Relaxed structures: GeSi2N4

Hydrostatic pressure was applied to GeSi2N4. The atoms and the lattice relaxed at each pressure.

GeSi2N4 (R3m), relaxed in TPSS (VASP):
{"group": "R3m", "cell": {"a": 5.589, "c": 13.766}, "sites": [["Ge", "3a", 0, 0, 0.0014], ["Ge", "3a", 0, 0, 0.6249], ["N", "3a", 0, 0, 0.3812], ["N", "3a", 0, 0, 0.8646], ["N", "9b", 0.0252, 0.5126, 0.3825], ["N", "9b", 0.1735, 0.347, 0.2023], ["Si", "3a", 0, 0, 0.2484], ["Si", "9b", 0.167, 0.334, 0.4583]]}

GeSi2N4 (R3m), at 4 GPa, relaxed in r2SCAN (VASP):
{"group": "R3m", "cell": {"a": 5.549, "c": 13.664}, "sites": [["Ge", "3a", 0, 0, 0.3751], ["Ge", "3a", 0, 0, 0.9989], ["N", "3a", 0, 0, 0.1354], ["N", "3a", 0, 0, 0.6188], ["N", "9b", 0.0137, 0.5069, 0.1307], ["N", "9b", 0.179, 0.358, 0.951], ["Si", "3a", 0, 0, 0.7515], ["Si", "9b", 0.0006, 0.5003, 0.875]]}

GeSi2N4 (R3m), at 4 GPa, relaxed in PBEsol (GPAW):
{"group": "R3m", "cell": {"a": 5.571, "c": 13.72}, "sites": [["Ge", "3a", 0, 0, 0.3751], ["Ge", "3a", 0, 0, 0.999], ["N", "3a", 0, 0, 0.1355], ["N", "3a", 0, 0, 0.6188], ["N", "9b", 0.0138, 0.5069, 0.1309], ["N", "9b", 0.1792, 0.3584, 0.9508], ["Si", "3a", 0, 0, 0.7514], ["Si", "9b", 0.0004, 0.5002, 0.875]]}

GeSi2N4 (R3m), at 4 GPa, relaxed in TPSS (VASP):
{"group": "R3m", "cell": {"a": 5.563, "c": 13.704}, "sites": [["Ge", "3a", 0, 0, 0.3751], ["Ge", "3a", 0, 0, 0.9987], ["N", "3a", 0, 0, 0.1353], ["N", "3a", 0, 0, 0.6189], ["N", "9b", 0.0135, 0.5067, 0.131], ["N", "9b", 0.1791, 0.3582, 0.9508], ["Si", "3a", 0, 0, 0.7515], ["Si", "9b", 0.0006, 0.5003, 0.875]]}

GeSi2N4 (R3m), at 8 GPa, relaxed in r2SCAN (VASP):
{"group": "R3m", "cell": {"a": 5.525, "c": 13.608}, "sites": [["Ge", "3a", 0, 0, 0.3751], ["Ge", "3a", 0, 0, 0.9989], ["N", "3a", 0, 0, 0.1353], ["N", "3a", 0, 0, 0.6189], ["N", "9b", 0.0135, 0.5068, 0.1307], ["N", "9b", 0.1789, 0.3578, 0.9511], ["Si", "3a", 0, 0, 0.7514], ["Si", "9b", 0.0006, 0.5003, 0.875]]}

GeSi2N4 (R3m), at 8 GPa, relaxed in PBEsol (GPAW):
{"group": "R3m", "cell": {"a": 5.547, "c": 13.662}, "sites": [["Ge", "3a", 0, 0, 0.3751], ["Ge", "3a", 0, 0, 0.9991], ["N", "3a", 0, 0, 0.1355], ["N", "3a", 0, 0, 0.6188], ["N", "9b", 0.0136, 0.5068, 0.1309], ["N", "9b", 0.1791, 0.3581, 0.9509], ["Si", "3a", 0, 0, 0.7513], ["Si", "9b", 0.0003, 0.5001, 0.875]]}

GeSi2N4 (R3m), at 8 GPa, relaxed in TPSS (VASP):
{"group": "R3m", "cell": {"a": 5.539, "c": 13.645}, "sites": [["Ge", "3a", 0, 0, 0.3751], ["Ge", "3a", 0, 0, 0.9988], ["N", "3a", 0, 0, 0.1352], ["N", "3a", 0, 0, 0.619], ["N", "9b", 0.0133, 0.5066, 0.131], ["N", "9b", 0.179, 0.358, 0.9508], ["Si", "3a", 0, 0, 0.7515], ["Si", "9b", 0.0005, 0.5003, 0.875]]}

GeSi2N4 (R3m), at 16 GPa, relaxed in r2SCAN (VASP):
{"group": "R3m", "cell": {"a": 5.482, "c": 13.505}, "sites": [["Ge", "3a", 0, 0, 0.3751], ["Ge", "3a", 0, 0, 0.9991], ["N", "3a", 0, 0, 0.1352], ["N", "3a", 0, 0, 0.619], ["N", "9b", 0.0132, 0.5066, 0.1307], ["N", "9b", 0.1787, 0.3573, 0.9511], ["Si", "3a", 0, 0, 0.7513], ["Si", "9b", 0.0005, 0.5002, 0.875]]}

GeSi2N4 (R3m), at 16 GPa, relaxed in PBEsol (GPAW):
{"group": "R3m", "cell": {"a": 5.503, "c": 13.557}, "sites": [["Ge", "3a", 0, 0, 0.0008], ["Ge", "3a", 0, 0, 0.6249], ["N", "3a", 0, 0, 0.381], ["N", "3a", 0, 0, 0.8646], ["N", "9b", 0.0243, 0.5122, 0.3825], ["N", "9b", 0.1732, 0.3465, 0.2025], ["Si", "3a", 0, 0, 0.2488], ["Si", "9b", 0.1668, 0.3335, 0.4583]]}

GeSi2N4 (R3m), at 16 GPa, relaxed in TPSS (VASP):
{"group": "R3m", "cell": {"a": 5.495, "c": 13.539}, "sites": [["Ge", "3a", 0, 0, 0.0011], ["Ge", "3a", 0, 0, 0.6249], ["N", "3a", 0, 0, 0.3809], ["N", "3a", 0, 0, 0.8649], ["N", "9b", 0.0242, 0.5121, 0.3825], ["N", "9b", 0.1731, 0.3462, 0.2024], ["Si", "3a", 0, 0, 0.2487], ["Si", "9b", 0.1669, 0.3338, 0.4583]]}
